Relaxed structures: Pb2SrIrO6

In Pb2SrIrO6, every Ir atom was replaced by In or Hf. Each began in the structure of Pb2SrIrO6, and the atoms and the lattice relaxed within its symmetry.

Pb2SrHfO6 (Fm-3m), held on the lattice of Pb2SrIrO6, relaxed in PBEsol (VASP):
{"group": "Fm-3m", "cell": {"a": 8.429}, "sites": [["Hf", "4b", 0, 0, 0.5], ["O", "24e", 0, 0, 0.2637], ["Pb", "8c", 0.25, 0.25, 0.25], ["Sr", "4a", 0, 0, 0]]}
